Relaxed structures: GeSi7

A uniaxial stress strained GeSi7 along [001]. Positive strain is tensile. Indices refer to the conventional cell of the ordered crystal (Pm). On the hexagonal axes of the simpler crystal in which Si and Ge aren't told apart, [001] is of the type <10-10>. The atoms and the rest of the lattice relaxed, so that the only stress is the imposed one.

GeSi7 (Pm), -2.4% uniaxial strain along [001], relaxed in r2SCAN (VASP):
{"group": "Pm", "cell": {"a": 6.379, "b": 3.873, "c": 6.502, "beta": 90.01}, "sites": [["Ge", "1a", 0.5646, 0, 0.8317], ["Si", "1a", 0.0634, 0, 0.1696], ["Si", "1a", 0.4345, 0, 0.1724], ["Si", "1a", 0.9416, 0, 0.8321], ["Si", "1b", 0.0638, 0.5, 0.6671], ["Si", "1b", 0.434, 0.5, 0.6641], ["Si", "1b", 0.5633, 0.5, 0.3315], ["Si", "1b", 0.9348, 0.5, 0.3316]]}

GeSi7 (Pm), -2.4% uniaxial strain along [001], relaxed in PBEsol (GPAW):
{"group": "Pm", "cell": {"a": 6.378, "b": 3.882, "c": 6.505, "beta": 90.02}, "sites": [["Ge", "1a", 0.5646, 0, 0.8315], ["Si", "1a", 0.0634, 0, 0.17], ["Si", "1a", 0.4343, 0, 0.1733], ["Si", "1a", 0.9423, 0, 0.8319], ["Si", "1b", 0.0635, 0.5, 0.6672], ["Si", "1b", 0.4336, 0.5, 0.6638], ["Si", "1b", 0.5635, 0.5, 0.3311], ["Si", "1b", 0.9348, 0.5, 0.3311]]}

GeSi7 (Pm), -1.2% uniaxial strain along [001], relaxed in r2SCAN (VASP):
{"group": "Pm", "cell": {"a": 6.371, "b": 3.86, "c": 6.582, "beta": 90.01}, "sites": [["Ge", "1a", 0.5642, 0, 0.8325], ["Si", "1a", 0.063, 0, 0.1687], ["Si", "1a", 0.4348, 0, 0.1715], ["Si", "1a", 0.942, 0, 0.8329], ["Si", "1b", 0.0635, 0.5, 0.6663], ["Si", "1b", 0.4344, 0.5, 0.6633], ["Si", "1b", 0.563, 0.5, 0.3323], ["Si", "1b", 0.9352, 0.5, 0.3324]]}

GeSi7 (Pm), -1.2% uniaxial strain along [001], relaxed in PBEsol (GPAW):
{"group": "Pm", "cell": {"a": 6.371, "b": 3.866, "c": 6.585, "beta": 90.01}, "sites": [["Ge", "1a", 0.5642, 0, 0.8326], ["Si", "1a", 0.063, 0, 0.1689], ["Si", "1a", 0.4347, 0, 0.1722], ["Si", "1a", 0.9426, 0, 0.8328], ["Si", "1b", 0.0633, 0.5, 0.6662], ["Si", "1b", 0.4341, 0.5, 0.6629], ["Si", "1b", 0.5631, 0.5, 0.3322], ["Si", "1b", 0.9351, 0.5, 0.3321]]}

GeSi7 (Pm), +1.2% uniaxial strain along [001], relaxed in r2SCAN (VASP):
{"group": "Pm", "cell": {"a": 6.354, "b": 3.838, "c": 6.741, "beta": 90.0}, "sites": [["Ge", "1a", 0.5633, 0, 0.1657], ["Si", "1a", 0.0622, 0, 0.8329], ["Si", "1a", 0.4354, 0, 0.8298], ["Si", "1a", 0.9428, 0, 0.166], ["Si", "1b", 0.0629, 0.5, 0.3352], ["Si", "1b", 0.4352, 0.5, 0.338], ["Si", "1b", 0.5623, 0.5, 0.6661], ["Si", "1b", 0.9359, 0.5, 0.6663]]}

GeSi7 (Pm), +1.2% uniaxial strain along [001], relaxed in PBEsol (GPAW):
{"group": "Pm", "cell": {"a": 6.352, "b": 3.841, "c": 6.745, "beta": 90.0}, "sites": [["Ge", "1a", 0.5633, 0, 0.1656], ["Si", "1a", 0.062, 0, 0.8327], ["Si", "1a", 0.4354, 0, 0.8294], ["Si", "1a", 0.9435, 0, 0.1659], ["Si", "1b", 0.0626, 0.5, 0.3354], ["Si", "1b", 0.435, 0.5, 0.3385], ["Si", "1b", 0.5622, 0.5, 0.6662], ["Si", "1b", 0.9359, 0.5, 0.6663]]}

GeSi7 (Pm), +2.4% uniaxial strain along [001], relaxed in r2SCAN (VASP):
{"group": "Pm", "cell": {"a": 6.346, "b": 3.828, "c": 6.821, "beta": 90.01}, "sites": [["Ge", "1a", 0.5629, 0, 0.1651], ["Si", "1a", 0.0618, 0, 0.8335], ["Si", "1a", 0.4358, 0, 0.8304], ["Si", "1a", 0.9432, 0, 0.1654], ["Si", "1b", 0.0625, 0.5, 0.3357], ["Si", "1b", 0.4355, 0.5, 0.3386], ["Si", "1b", 0.5619, 0.5, 0.6655], ["Si", "1b", 0.9363, 0.5, 0.6657]]}

GeSi7 (Pm), +2.4% uniaxial strain along [001], relaxed in PBEsol (GPAW):
{"group": "Pm", "cell": {"a": 6.342, "b": 3.83, "c": 6.825, "beta": 90.01}, "sites": [["Ge", "1a", 0.5629, 0, 0.1649], ["Si", "1a", 0.0616, 0, 0.8334], ["Si", "1a", 0.4357, 0, 0.83], ["Si", "1a", 0.944, 0, 0.1653], ["Si", "1b", 0.0623, 0.5, 0.336], ["Si", "1b", 0.4354, 0.5, 0.3391], ["Si", "1b", 0.5618, 0.5, 0.6655], ["Si", "1b", 0.9363, 0.5, 0.6657]]}

GeSi7 (Pm), +2.4% uniaxial strain along [001], other dimensions held, relaxed in r2SCAN (VASP):
{"group": "Pm", "cell": {"a": 6.363, "b": 3.849, "c": 6.821, "beta": 90.0}, "sites": [["Ge", "1a", 0.5629, 0, 0.8346], ["Si", "1a", 0.0618, 0, 0.1667], ["Si", "1a", 0.4358, 0, 0.1699], ["Si", "1a", 0.9432, 0, 0.8343], ["Si", "1b", 0.0625, 0.5, 0.6645], ["Si", "1b", 0.4355, 0.5, 0.6616], ["Si", "1b", 0.5619, 0.5, 0.3343], ["Si", "1b", 0.9363, 0.5, 0.3341]]}

GeSi7 (Pm), +2.4% uniaxial strain along [001], other dimensions held, relaxed in PBEsol (GPAW):
{"group": "Pm", "cell": {"a": 6.362, "b": 3.852, "c": 6.825, "beta": 90.0}, "sites": [["Ge", "1a", 0.5629, 0, 0.8347], ["Si", "1a", 0.0617, 0, 0.1669], ["Si", "1a", 0.4357, 0, 0.1702], ["Si", "1a", 0.9439, 0, 0.8345], ["Si", "1b", 0.0623, 0.5, 0.6643], ["Si", "1b", 0.4354, 0.5, 0.6611], ["Si", "1b", 0.5618, 0.5, 0.3342], ["Si", "1b", 0.9363, 0.5, 0.3341]]}
